Relaxed structures: Ba5Au2Bi

In Ba5Au2Bi, one Ba atom in 20 (14-fold site) was replaced by Rb or La. All runs used one cell of 32 atoms, in which the atoms and the lattice relaxed.

Ba5Au2Bi (Fmmm), relaxed in PBEsol:
{"group": "Fmmm", "cell": {"a": 12.495, "b": 12.508, "c": 15.223}, "sites": [["Au", "8g", 0.1298, 0, 0.5], ["Au", "8h", 0, 0.1296, 0], ["Ba", "8e", 0.25, 0.25, 0], ["Ba", "16m", 0, 0.1642, 0.3592], ["Ba", "16n", 0.1646, 0, 0.1409], ["Bi", "8f", 0.25, 0.25, 0.25]]}

Rb substituting for Ba (14-fold site) in Ba5Au2Bi (Fmmm), 1 in 20, relaxed in PBEsol:
{"group": "C2/m", "cell": {"a": 12.469, "b": 15.423, "c": 12.479, "beta": 90.07}, "sites": [["Au", "4i", 0.1235, 0.5, 0.2516], ["Au", "4i", 0.1268, 0, 0.7413], ["Au", "4i", 0.2425, 0.5, 0.8727], ["Au", "4i", 0.2498, 0.5, 0.6225], ["Ba", "2b", 0, 0.5, 0], ["Ba", "2c", 0, 0, 0.5], ["Ba", "2d", 0, 0.5, 0.5], ["Ba", "8j", 0.0827, 0.359, 0.749], ["Ba", "8j", 0.084, 0.1387, 0.2464], ["Ba", "8j", 0.2458, 0.1386, 0.9164], ["Ba", "8j", 0.2486, 0.3586, 0.4168], ["Bi", "4g", 0, 0.2565, 0], ["Bi", "4h", 0, 0.2484, 0.5], ["Rb", "2a", 0, 0, 0]]}

Rb substituting for Ba (14-fold site) in Ba5Au2Bi (Fmmm), 1 in 20, relaxed in HSE06:
{"group": "C2/m", "cell": {"a": 12.79, "b": 15.951, "c": 12.812, "beta": 90.03}, "sites": [["Au", "4i", 0.1301, 0.5, 0.2512], ["Au", "4i", 0.133, 0, 0.7403], ["Au", "4i", 0.2415, 0.5, 0.866], ["Au", "4i", 0.25, 0.5, 0.6294], ["Ba", "2b", 0, 0.5, 0], ["Ba", "2c", 0, 0, 0.5], ["Ba", "2d", 0, 0.5, 0.5], ["Ba", "8j", 0.0777, 0.3603, 0.7496], ["Ba", "8j", 0.0791, 0.138, 0.247], ["Ba", "8j", 0.247, 0.1378, 0.9211], ["Ba", "8j", 0.25, 0.3601, 0.4215], ["Bi", "4g", 0, 0.2564, 0], ["Bi", "4h", 0, 0.2498, 0.5], ["Rb", "2a", 0, 0, 0]]}

La substituting for Ba (14-fold site) in Ba5Au2Bi (Fmmm), 1 in 20, spin-polarized, relaxed in PBEsol:
{"group": "C2/m", "cell": {"a": 12.484, "b": 15.071, "c": 12.487, "beta": 90.06}, "sites": [["Au", "4i", 0.1153, 0, 0.2365], ["Au", "4i", 0.1179, 0.5, 0.7526], ["Au", "4i", 0.2387, 0, 0.8845], ["Au", "4i", 0.2492, 0, 0.6164], ["Ba", "2b", 0, 0.5, 0], ["Ba", "2c", 0, 0, 0.5], ["Ba", "2d", 0, 0.5, 0.5], ["Ba", "8j", 0.0852, 0.1415, 0.7508], ["Ba", "8j", 0.0891, 0.36, 0.2497], ["Ba", "8j", 0.2492, 0.1406, 0.4107], ["Ba", "8j", 0.2493, 0.1416, 0.083], ["Bi", "4g", 0, 0.2444, 0], ["Bi", "4h", 0, 0.2505, 0.5], ["La", "2a", 0, 0, 0]]}
